Relaxed structures: Sr2PdZnAl6

In Sr2PdZnAl6, one Al atom in 24 was replaced by Si, In or Pb. All runs used one cell of 40 atoms, in which the atoms and the lattice relaxed.

Sr2PdZnAl6 (R-3), relaxed in r2SCAN:
{"group": "R-3", "cell": {"a": 6.612, "c": 17.312}, "sites": [["Al", "18f", 0.055, 0.8003, 0.6267], ["Pd", "3a", 0, 0, 0], ["Sr", "6c", 0, 0, 0.1902], ["Zn", "3b", 0, 0, 0.5]]}

Sr2PdZnAl6 (R-3), relaxed in PBEsol:
{"group": "R-3", "cell": {"a": 6.585, "c": 17.176}, "sites": [["Al", "18f", 0.0532, 0.7975, 0.6259], ["Pd", "3a", 0, 0, 0], ["Sr", "6c", 0, 0, 0.1902], ["Zn", "3b", 0, 0, 0.5]]}

Si substituting for Al in Sr2PdZnAl6 (R-3), 1 in 24, relaxed in r2SCAN:
40
Lattice="0.0502 -7.6205 -5.7942 -6.552 3.8243 -5.7547 6.5994 3.7937 -5.8301" pbc="T T T"
Sr 0.093 0.039 -14.055
Al 4.374 -3.067 -12.313
Al -2.189 -3.045 -12.269
Al 1.864 -2.216 -12.322
Al 3.84 -0.457 -12.34
Al -2.726 -0.436 -12.286
Al 1.075 2.654 -12.268
Al -1.426 3.479 -12.29
Al 0.535 5.272 -12.296
Al -4.701 -2.21 -12.248
Pd 0.085 -3.794 -11.567
Pd 3.307 1.855 -11.571
Al -0.374 -1.455 -10.855
Si 1.551 0.247 -10.937
Al -0.925 1.153 -10.857
Sr 3.29 -1.871 -9.162
Sr -3.189 -1.873 -9.078
Sr 0.023 3.872 -9.087
Zn -3.226 -5.703 -8.677
Zn -6.501 0.003 -8.653
Zn -0.01 0.006 -8.668
Zn -3.246 5.709 -8.671
Sr 0.08 -3.846 -8.271
Sr -3.23 1.916 -8.259
Sr 3.279 1.854 -8.32
Al 1.04 -1.142 -6.502
Al -1.502 -0.314 -6.453
Al 0.492 1.463 -6.503
Pd 0.052 -7.616 -5.796
Pd 3.329 -1.918 -5.832
Al -0.43 -5.268 -5.086
Al 1.55 -3.498 -5.096
Al -0.979 -2.671 -5.096
Al 2.851 0.431 -5.107
Al -3.75 0.454 -5.06
Al -1.761 2.221 -5.076
Al 4.812 2.215 -5.124
Al 2.302 3.038 -5.113
Al -4.277 3.064 -5.071
Sr 0.021 -0.006 -3.312

Si substituting for Al in Sr2PdZnAl6 (R-3), 1 in 24, relaxed in PBEsol:
40
Lattice="0.0356 -7.5902 -5.7453 -6.5389 3.8044 -5.7163 6.5665 3.7792 -5.7653" pbc="T T T"
Sr 0.057 0.036 -13.934
Al -2.21 -3.054 -12.181
Al 4.33 -3.071 -12.21
Al -4.721 -2.194 -12.164
Al 1.82 -2.193 -12.219
Al 3.823 -0.451 -12.231
Al -2.725 -0.435 -12.196
Al 1.047 2.623 -12.171
Al -1.455 3.476 -12.196
Al 0.53 5.251 -12.198
Pd 0.06 -3.783 -11.468
Pd 3.273 1.843 -11.447
Al -0.423 -1.458 -10.754
Si 1.524 0.237 -10.842
Al -0.947 1.162 -10.751
Sr 3.257 -1.856 -9.076
Sr -3.204 -1.874 -9.003
Sr 0.01 3.849 -9.006
Zn -3.235 -5.682 -8.608
Zn -6.489 -0.005 -8.588
Zn 0.014 0.01 -8.605
Zn -3.25 5.679 -8.599
Sr 0.062 -3.826 -8.199
Sr -3.238 1.907 -8.194
Sr 3.254 1.853 -8.233
Al 1.023 -1.155 -6.456
Al 0.496 1.459 -6.451
Al -1.517 -0.313 -6.421
Pd 3.306 -1.91 -5.776
Al 4.796 2.194 -5.057
Al -0.46 -5.254 -5.033
Al 1.544 -3.498 -5.038
Al -0.984 -2.648 -5.033
Al -3.761 0.444 -5.014
Al 2.812 0.424 -5.045
Al -1.755 2.201 -5.024
Al 2.287 3.042 -5.043
Al -4.271 3.064 -5.019
Sr 0.012 -0.006 -3.284
Pd 0.002 0.004 -0.006

In substituting for Al in Sr2PdZnAl6 (R-3), 1 in 24, relaxed in r2SCAN:
40
Lattice="0.0025 -7.647 -5.7744 -6.6215 3.8281 -5.7776 6.6589 3.8468 -5.8084" pbc="T T T"
Pd 0.035 0.032 -17.321
Sr 0.088 0.003 -14.036
Al -2.291 -3.069 -12.279
Al 4.389 -3.03 -12.268
Al 1.855 -2.26 -12.282
Al -4.816 -2.217 -12.253
Al -2.816 -0.448 -12.27
Al 3.85 -0.425 -12.306
Al 1.083 2.737 -12.306
Al -1.461 3.521 -12.261
Al 0.501 5.327 -12.268
Al -0.53 -1.475 -10.894
Al -1.056 1.153 -10.883
In 1.58 0.303 -10.706
Sr 3.438 -1.968 -9.08
Sr -3.306 -1.899 -9.091
Sr 0.019 3.819 -9.1
Zn -0.208 -0.025 -8.632
Sr 0.025 -3.787 -8.281
Sr -3.309 1.897 -8.271
Sr 3.409 1.951 -8.271
Al 1.034 -1.123 -6.496
Al 0.503 1.48 -6.496
Al -1.487 -0.265 -6.412
Pd -3.255 -1.853 -5.866
Pd 3.314 -1.892 -5.831
Pd 0.009 3.834 -5.814
Al -0.462 -5.264 -5.092
Al 1.52 -3.487 -5.103
Al -1.008 -2.658 -5.104
Al -3.795 0.464 -5.079
Al 2.859 0.465 -5.12
Al -1.793 2.242 -5.09
Al 4.843 2.251 -5.085
Al -4.325 3.069 -5.101
Al 2.302 3.065 -5.109
Sr 0.033 0.029 -3.293
Zn -0.013 -3.785 -2.896
Zn -3.304 1.905 -2.893
Zn 3.304 1.913 -2.908

In substituting for Al in Sr2PdZnAl6 (R-3), 1 in 24, relaxed in PBEsol:
40
Lattice="-0.0006 -7.6174 -5.7245 -6.5965 3.8119 -5.7295 6.6312 3.8326 -5.7558" pbc="T T T"
Pd 0.029 0.033 -17.166
Sr 0.088 -0.004 -13.913
Al -2.29 -3.075 -12.189
Al 4.366 -3.031 -12.172
Al -4.814 -2.197 -12.159
Al 1.832 -2.241 -12.184
Al -2.793 -0.443 -12.179
Al 3.843 -0.414 -12.207
Al 1.066 2.7 -12.207
Al -1.47 3.522 -12.168
Al 0.515 5.311 -12.173
Al -0.545 -1.474 -10.791
Al -1.046 1.168 -10.789
In 1.583 0.285 -10.584
Sr 3.433 -1.971 -9
Sr -3.296 -1.892 -9.011
Sr 0.017 3.802 -9.023
Zn -0.239 -0.028 -8.562
Sr 0.022 -3.773 -8.21
Sr -3.292 1.885 -8.202
Sr 3.401 1.949 -8.198
Al 1.024 -1.133 -6.466
Al 0.516 1.48 -6.467
Al -1.497 -0.25 -6.351
Pd 3.298 -1.884 -5.785
Pd -3.252 -1.85 -5.812
Pd 0.007 3.819 -5.767
Al 2.829 0.458 -5.067
Al 2.293 3.068 -5.051
Al -0.476 -5.246 -5.033
Al 1.525 -3.48 -5.046
Al -1.004 -2.63 -5.048
Al -3.804 0.456 -5.023
Al -1.773 2.223 -5.028
Al 4.834 2.232 -5.023
Al -4.304 3.073 -5.046
Sr 0.04 0.028 -3.264
Zn -0.009 -3.766 -2.87
Zn -3.293 1.899 -2.868
Zn 3.284 1.905 -2.883

Pb substituting for Al in Sr2PdZnAl6 (R-3), 1 in 24, relaxed in r2SCAN:
40
Lattice="0.0447 -7.6517 -5.7875 -6.5884 3.8505 -5.7687 6.6935 3.8596 -5.8847" pbc="T T T"
Pd 0.148 0.068 -17.326
Sr 0.276 0.005 -14.036
Al 3.941 -0.408 -12.45
Al 1.147 2.786 -12.4
Al -2.232 -3.072 -12.328
Al 4.505 -3.013 -12.349
Al 1.969 -2.277 -12.342
Al -4.75 -2.2 -12.275
Al -2.732 -0.433 -12.32
Al -1.383 3.544 -12.316
Al 0.556 5.385 -12.336
Al -0.496 -1.476 -10.934
Al -0.997 1.179 -10.939
Pb 1.707 0.28 -10.561
Sr 0.071 3.859 -9.153
Sr 3.624 -2.044 -9.141
Sr -3.268 -1.868 -9.123
Zn -0.416 -0.048 -8.644
Sr 0.111 -3.77 -8.337
Sr -3.262 1.907 -8.296
Sr 3.533 1.997 -8.314
Al 1.045 -1.1 -6.565
Al 0.527 1.499 -6.583
Al -1.485 -0.23 -6.377
Pd 3.334 -1.882 -5.92
Pd -3.245 -1.849 -5.934
Pd 0.041 3.86 -5.878
Al 2.898 0.472 -5.183
Al 2.326 3.063 -5.161
Al -0.396 -5.237 -5.113
Al 1.56 -3.453 -5.135
Al -0.986 -2.637 -5.144
Al -3.78 0.471 -5.078
Al -1.747 2.256 -5.104
Al 4.875 2.277 -5.092
Al -4.277 3.086 -5.109
Sr 0.089 0.055 -3.316
Zn -0.004 -3.724 -2.918
Zn -3.259 1.88 -2.9
Zn 3.277 1.903 -2.945

Pb substituting for Al in Sr2PdZnAl6 (R-3), 1 in 24, relaxed in PBEsol:
40
Lattice="0.0294 -7.6213 -5.7378 -6.5733 3.828 -5.7269 6.6584 3.8433 -5.8154" pbc="T T T"
Pd 0.112 0.06 -17.151
Sr 0.248 -0.013 -13.906
Al 3.912 -0.399 -12.332
Al 1.108 2.742 -12.294
Al -2.252 -3.084 -12.243
Al 4.466 -3.011 -12.235
Al 1.929 -2.257 -12.225
Al -4.771 -2.188 -12.177
Al -2.734 -0.435 -12.226
Al -1.414 3.543 -12.212
Al 0.552 5.364 -12.229
Al -0.529 -1.481 -10.836
Al -1.005 1.188 -10.848
Pb 1.691 0.27 -10.419
Sr 0.06 3.833 -9.072
Sr 3.609 -2.05 -9.047
Sr -3.28 -1.874 -9.047
Zn -0.47 -0.068 -8.579
Sr 0.093 -3.756 -8.263
Sr -3.258 1.886 -8.226
Sr 3.523 2.006 -8.229
Al 0.532 1.497 -6.562
Al 1.03 -1.111 -6.545
Al -1.495 -0.217 -6.303
Pd 3.308 -1.876 -5.865
Pd -3.251 -1.846 -5.886
Pd 0.03 3.838 -5.832
Al -0.42 -5.216 -5.052
Al 1.552 -3.445 -5.073
Al -0.995 -2.611 -5.087
Al 2.857 0.463 -5.128
Al -4.264 3.079 -5.056
Al 2.306 3.062 -5.094
Al -3.799 0.457 -5.028
Al -1.733 2.238 -5.036
Al 4.854 2.256 -5.017
Sr 0.1 0.051 -3.283
Zn -0.013 -3.699 -2.89
Zn -3.256 1.865 -2.874
Zn 3.243 1.891 -2.912
